Relaxed structures: CoCuSn2

In CoCuSn2, every Cu atom was replaced by Ni, Pd or Ag. Each began in the structure of CoCuSn2, and the atoms and the lattice relaxed within its symmetry.

CoCuSn2 (P-3m1), relaxed in LDA (GPAW):
{"group": "P-3m1", "cell": {"a": 3.926, "c": 5.002}, "sites": [["Co", "1a", 0, 0, 0], ["Cu", "1b", 0, 0, 0.5], ["Sn", "2d", "1/3", "2/3", 0.2297]]}

CoCuSn2 (P-3m1), relaxed in r2SCAN+rVV10 (our DFT code):
{"group": "P-3m1", "cell": {"a": 3.98, "c": 5.057}, "sites": [["Co", "1a", 0, 0, 0], ["Cu", "1b", 0, 0, 0.5], ["Sn", "2d", "1/3", "2/3", 0.2286]]}

CoCuSn2 (P-3m1), relaxed in TM (VASP):
{"group": "P-3m1", "cell": {"a": 3.972, "c": 5.031}, "sites": [["Co", "1a", 0, 0, 0], ["Cu", "1b", 0, 0, 0.5], ["Sn", "2d", "1/3", "2/3", 0.2298]]}

CoCuSn2 (P-3m1), relaxed in HSE06 (our DFT code):
{"group": "P-3m1", "cell": {"a": 3.991, "c": 5.093}, "sites": [["Co", "1a", 0, 0, 0], ["Cu", "1b", 0, 0, 0.5], ["Sn", "2d", "1/3", "2/3", 0.223]]}

CoCuSn2 (P-3m1), relaxed in HSE03+SOC (our DFT code):
{"group": "P-3m1", "cell": {"a": 3.996, "c": 5.101}, "sites": [["Co", "1a", 0, 0, 0], ["Cu", "1b", 0, 0, 0.5], ["Sn", "2d", "1/3", "2/3", 0.2235]]}

CoNiSn2 (P-3m1), relaxed in r2SCAN (our DFT code):
{"group": "P-3m1", "cell": {"a": 3.897, "c": 5.124}, "sites": [["Co", "1a", 0, 0, 0], ["Ni", "1b", 0, 0, 0.5], ["Sn", "2d", "1/3", "2/3", 0.2452]]}

CoNiSn2 (P-3m1), relaxed in LDA (GPAW):
{"group": "P-3m1", "cell": {"a": 3.833, "c": 5.045}, "sites": [["Co", "1a", 0, 0, 0], ["Ni", "1b", 0, 0, 0.5], ["Sn", "2d", "1/3", "2/3", 0.2457]]}

CoNiSn2 (P-3m1), relaxed in HSE06 (our DFT code):
{"group": "P-3m1", "cell": {"a": 3.848, "c": 5.196}, "sites": [["Co", "1a", 0, 0, 0], ["Ni", "1b", 0, 0, 0.5], ["Sn", "2d", "1/3", "2/3", 0.2441]]}

CoNiSn2 (P-3m1), relaxed in HSE03+SOC (our DFT code):
{"group": "P-3m1", "cell": {"a": 3.857, "c": 5.193}, "sites": [["Co", "1a", 0, 0, 0], ["Ni", "1b", 0, 0, 0.5], ["Sn", "2d", "1/3", "2/3", 0.2445]]}

CoPdSn2 (P-3m1), relaxed in LDA (GPAW):
{"group": "P-3m1", "cell": {"a": 3.898, "c": 5.312}, "sites": [["Co", "1a", 0, 0, 0], ["Pd", "1b", 0, 0, 0.5], ["Sn", "2d", "1/3", "2/3", 0.2241]]}

CoPdSn2 (P-3m1), relaxed in HSE06 (our DFT code):
{"group": "P-3m1", "cell": {"a": 3.919, "c": 5.452}, "sites": [["Co", "1a", 0, 0, 0], ["Pd", "1b", 0, 0, 0.5], ["Sn", "2d", "1/3", "2/3", 0.2214]]}

CoPdSn2 (P-3m1), relaxed in HSE03+SOC (our DFT code):
{"group": "P-3m1", "cell": {"a": 3.928, "c": 5.45}, "sites": [["Co", "1a", 0, 0, 0], ["Pd", "1b", 0, 0, 0.5], ["Sn", "2d", "1/3", "2/3", 0.2219]]}

CoAgSn2 (P-3m1), relaxed in LDA (GPAW):
{"group": "P-3m1", "cell": {"a": 4.009, "c": 5.302}, "sites": [["Ag", "1b", 0, 0, 0.5], ["Co", "1a", 0, 0, 0], ["Sn", "2d", "1/3", "2/3", 0.2024]]}

CoAgSn2 (P-3m1), relaxed in r2SCAN+rVV10 (our DFT code):
{"group": "P-3m1", "cell": {"a": 4.072, "c": 5.382}, "sites": [["Ag", "1b", 0, 0, 0.5], ["Co", "1a", 0, 0, 0], ["Sn", "2d", "1/3", "2/3", 0.1966]]}

CoAgSn2 (P-3m1), relaxed in HSE06 (our DFT code):
{"group": "P-3m1", "cell": {"a": 4.091, "c": 5.402}, "sites": [["Ag", "1b", 0, 0, 0.5], ["Co", "1a", 0, 0, 0], ["Sn", "2d", "1/3", "2/3", 0.1889]]}

CoAgSn2 (P-3m1), relaxed in HSE03+SOC (our DFT code):
{"group": "P-3m1", "cell": {"a": 4.097, "c": 5.406}, "sites": [["Ag", "1b", 0, 0, 0.5], ["Co", "1a", 0, 0, 0], ["Sn", "2d", "1/3", "2/3", 0.1897]]}

CoPdSn2 (P-3m1), held on the lattice of CoCuSn2, relaxed in r2SCAN (our DFT code):
{"group": "P-3m1", "cell": {"a": 3.997, "c": 5.079}, "sites": [["Co", "1a", 0, 0, 0], ["Pd", "1b", 0, 0, 0.5], ["Sn", "2d", "1/3", "2/3", 0.2234]]}

CoPdSn2 (P-3m1), held on the lattice of CoCuSn2, relaxed in PBEsol (our DFT code):
{"group": "P-3m1", "cell": {"a": 3.975, "c": 5.046}, "sites": [["Co", "1a", 0, 0, 0], ["Pd", "1b", 0, 0, 0.5], ["Sn", "2d", "1/3", "2/3", 0.2248]]}

CoPdSn2 (P-3m1), held on the lattice of CoCuSn2, relaxed in LDA (GPAW):
{"group": "P-3m1", "cell": {"a": 3.926, "c": 5.002}, "sites": [["Co", "1a", 0, 0, 0], ["Pd", "1b", 0, 0, 0.5], ["Sn", "2d", "1/3", "2/3", 0.2244]]}

CoPdSn2 (P-3m1), held on the lattice of CoCuSn2, relaxed in HSE06 (our DFT code):
{"group": "P-3m1", "cell": {"a": 3.991, "c": 5.093}, "sites": [["Co", "1a", 0, 0, 0], ["Pd", "1b", 0, 0, 0.5], ["Sn", "2d", "1/3", "2/3", 0.222]]}

CoPdSn2 (P-3m1), held on the lattice of CoCuSn2, relaxed in HSE03+SOC (our DFT code):
{"group": "P-3m1", "cell": {"a": 3.996, "c": 5.101}, "sites": [["Co", "1a", 0, 0, 0], ["Pd", "1b", 0, 0, 0.5], ["Sn", "2d", "1/3", "2/3", 0.2225]]}
